Relaxed structures: Ge3Si7

A uniaxial stress strained Ge3Si7 along [100]. Positive strain is tensile. Indices refer to the conventional cell of the ordered crystal (Cm). On the cubic axes of the simpler crystal in which Si and Ge aren't told apart, [100] is of the type <552>. The atoms and the rest of the lattice relaxed, so that the only stress is the imposed one.

Ge3Si7 (Cm), -1.2% uniaxial strain along [100], relaxed in PBE (GPAW):
{"group": "Cm", "cell": {"a": 20.164, "b": 3.935, "c": 5.567, "beta": 105.6}, "sites": [["Ge", "2a", 0.1993, 0.5, 0.946], ["Ge", "2a", 0.3998, 0, 0.8938], ["Ge", "2a", 0.4011, 0.5, 0.1598], ["Si", "2a", 0.0025, 0.5, 0.7496], ["Si", "2a", 0.0032, 0, 0.5091], ["Si", "2a", 0.0985, 0.5, 0.1037], ["Si", "2a", 0.1, 0, 0.3472], ["Si", "2a", 0.1989, 0, 0.6919], ["Si", "2a", 0.2979, 0, 0.5439], ["Si", "2a", 0.2988, 0.5, 0.3049]]}

Ge3Si7 (Cm), +1.2% uniaxial strain along [100], relaxed in PBE (GPAW):
{"group": "Cm", "cell": {"a": 20.586, "b": 3.928, "c": 5.535, "beta": 105.23}, "sites": [["Ge", "2a", 0.0992, 0, 0.3594], ["Ge", "2a", 0.0999, 0.5, 0.0923], ["Ge", "2a", 0.301, 0, 0.5494], ["Si", "2a", 0.2009, 0, 0.7057], ["Si", "2a", 0.2023, 0.5, 0.9499], ["Si", "2a", 0.3008, 0.5, 0.2922], ["Si", "2a", 0.4002, 0.5, 0.149], ["Si", "2a", 0.4012, 0, 0.9049], ["Si", "2a", 0.4967, 0.5, 0.501], ["Si", "2a", 0.4978, 0, 0.7461]]}

Ge3Si7 (Cm), +2.4% uniaxial strain along [100], relaxed in PBE (GPAW):
{"group": "Cm", "cell": {"a": 20.763, "b": 3.925, "c": 5.519, "beta": 104.68}, "sites": [["Ge", "2a", 0.0993, 0, 0.3603], ["Ge", "2a", 0.0998, 0.5, 0.0914], ["Ge", "2a", 0.3011, 0, 0.5502], ["Si", "2a", 0.2008, 0, 0.705], ["Si", "2a", 0.2024, 0.5, 0.9507], ["Si", "2a", 0.3007, 0.5, 0.2914], ["Si", "2a", 0.4002, 0.5, 0.1498], ["Si", "2a", 0.4011, 0, 0.9042], ["Si", "2a", 0.4966, 0.5, 0.5002], ["Si", "2a", 0.4979, 0, 0.7468]]}

Ge3Si7 (Cm), +2.4% uniaxial strain along [100], other dimensions held, relaxed in PBE (GPAW):
10
Lattice="-0.0002 3.9319 0.001 1.5428 -0.0015 -5.3423 -10.4492 -1.9654 -0.0034" pbc="T T T"
Ge -2.695 1.965 -5.064
Ge -6.987 -0.001 -4.768
Si 1.114 1.965 -4.011
Si -3.1 -0.001 -3.688
Si -5.377 0 -2.917
Si 0.712 -0.001 -2.709
Si -1.546 0 -1.866
Si -5.784 1.966 -1.623
Ge -8.126 1.966 -0.865
Si -1.909 1.966 -0.545
